Relaxed structures: CoNiSi4

In CoNiSi4, one Co atom in 4 was replaced by Al, Cu or Ru. All runs used one cell of 24 atoms, in which the atoms and the lattice relaxed.

CoNiSi4 (Pmmn), relaxed in r2SCAN (VASP):
{"group": "Pmmn", "origin": 2, "cell": {"a": 3.763, "b": 5.337, "c": 7.55}, "sites": [["Co", "2a", 0.25, 0.25, 0.1272], ["Ni", "2a", 0.25, 0.25, 0.6235], ["Si", "4e", 0.25, 0.0019, 0.3718], ["Si", "4e", 0.25, 0.5003, 0.8788]]}

Al substituting for Co in CoNiSi4 (Pmmn), 1 in 4, relaxed in r2SCAN (VASP):
{"group": "Fmm2", "cell": {"a": 7.66, "b": 10.873, "c": 15.286}, "sites": [["Al", "4a", 0, 0, 0.5632], ["Co", "4a", 0, 0, 0.0636], ["Co", "8b", 0.25, 0.25, 0.4351], ["Ni", "4a", 0, 0, 0.3111], ["Ni", "4a", 0, 0, 0.8139], ["Ni", "8b", 0.25, 0.25, 0.1893], ["Si", "8c", 0, 0.1234, 0.1873], ["Si", "8c", 0, 0.1247, 0.9382], ["Si", "8c", 0, 0.1323, 0.6948], ["Si", "8c", 0, 0.1336, 0.4304], ["Si", "16e", 0.2345, 0.1311, 0.0605], ["Si", "16e", 0.2498, 0.1243, 0.814]]}

Al substituting for Co in CoNiSi4 (Pmmn), 1 in 4, relaxed in PBEsol (VASP):
{"group": "Fmm2", "cell": {"a": 7.677, "b": 10.87, "c": 15.321}, "sites": [["Al", "4a", 0, 0, 0.5633], ["Co", "4a", 0, 0, 0.0635], ["Co", "8b", 0.25, 0.25, 0.4351], ["Ni", "4a", 0, 0, 0.3109], ["Ni", "4a", 0, 0, 0.8143], ["Ni", "8b", 0.25, 0.25, 0.1893], ["Si", "8c", 0, 0.1234, 0.1872], ["Si", "8c", 0, 0.1246, 0.9381], ["Si", "8c", 0, 0.1322, 0.6951], ["Si", "8c", 0, 0.1337, 0.4303], ["Si", "16e", 0.234, 0.1311, 0.0604], ["Si", "16e", 0.2497, 0.1244, 0.814]]}

Cu substituting for Co in CoNiSi4 (Pmmn), 1 in 4, relaxed in r2SCAN (VASP):
{"group": "Fmm2", "cell": {"a": 7.581, "b": 10.726, "c": 15.133}, "sites": [["Co", "4a", 0, 0, 0.0639], ["Co", "8b", 0.25, 0.25, 0.4371], ["Cu", "4a", 0, 0, 0.5631], ["Ni", "4a", 0, 0, 0.3132], ["Ni", "4a", 0, 0, 0.8102], ["Ni", "8b", 0.25, 0.25, 0.1878], ["Si", "8c", 0, 0.1237, 0.1876], ["Si", "8c", 0, 0.1245, 0.938], ["Si", "8c", 0, 0.1286, 0.6886], ["Si", "8c", 0, 0.1295, 0.4359], ["Si", "16e", 0.2429, 0.1268, 0.0608], ["Si", "16e", 0.2499, 0.1254, 0.3141]]}

Ru substituting for Co in CoNiSi4 (Pmmn), 1 in 4, relaxed in r2SCAN (VASP):
{"group": "Fmm2", "cell": {"a": 7.581, "b": 10.804, "c": 15.195}, "sites": [["Co", "4a", 0, 0, 0.0632], ["Co", "8b", 0.25, 0.25, 0.434], ["Ni", "4a", 0, 0, 0.3082], ["Ni", "4a", 0, 0, 0.8162], ["Ni", "8b", 0.25, 0.25, 0.1902], ["Ru", "4a", 0, 0, 0.5646], ["Si", "8c", 0, 0.1251, 0.1847], ["Si", "8c", 0, 0.1265, 0.9401], ["Si", "8c", 0, 0.1274, 0.6924], ["Si", "8c", 0, 0.1281, 0.4344], ["Si", "16e", 0.2428, 0.1299, 0.0601], ["Si", "16e", 0.2499, 0.1239, 0.814]]}
